Relaxed structures: HfIrRhSn

In HfIrRhSn, every Rh atom was replaced by Cu, Ag or Au. Each began in the structure of HfIrRhSn, and the atoms and the lattice relaxed within its symmetry.

HfIrCuSn (I-4m2), relaxed in PBEsol:
{"group": "I-4m2", "cell": {"a": 4.418, "c": 6.739}, "sites": [["Cu", "2d", 0, 0.5, 0.75], ["Hf", "2a", 0, 0, 0], ["Ir", "2c", 0, 0.5, 0.25], ["Sn", "2b", 0, 0, 0.5]]}

HfIrAgSn (I-4m2), relaxed in PBEsol:
{"group": "I-4m2", "cell": {"a": 4.471, "c": 7.066}, "sites": [["Ag", "2d", 0, 0.5, 0.75], ["Hf", "2a", 0, 0, 0], ["Ir", "2c", 0, 0.5, 0.25], ["Sn", "2b", 0, 0, 0.5]]}

HfIrAuSn (I-4m2), unstable to distortion according to a learned potential, relaxed in PBEsol:
{"group": "I-4m2", "cell": {"a": 4.402, "c": 7.391}, "sites": [["Au", "2d", 0, 0.5, 0.75], ["Hf", "2a", 0, 0, 0], ["Ir", "2c", 0, 0.5, 0.25], ["Sn", "2b", 0, 0, 0.5]]}

HfIrAuSn (I-4m2), held on the lattice of HfIrRhSn, relaxed in r2SCAN:
{"group": "I-4m2", "cell": {"a": 4.227, "c": 7.516}, "sites": [["Au", "2d", 0, 0.5, 0.75], ["Hf", "2a", 0, 0, 0], ["Ir", "2c", 0, 0.5, 0.25], ["Sn", "2b", 0, 0, 0.5]]}

HfIrAuSn (I-4m2), held on the lattice of HfIrRhSn, relaxed in PBEsol:
{"group": "I-4m2", "cell": {"a": 4.197, "c": 7.508}, "sites": [["Au", "2d", 0, 0.5, 0.75], ["Hf", "2a", 0, 0, 0], ["Ir", "2c", 0, 0.5, 0.25], ["Sn", "2b", 0, 0, 0.5]]}
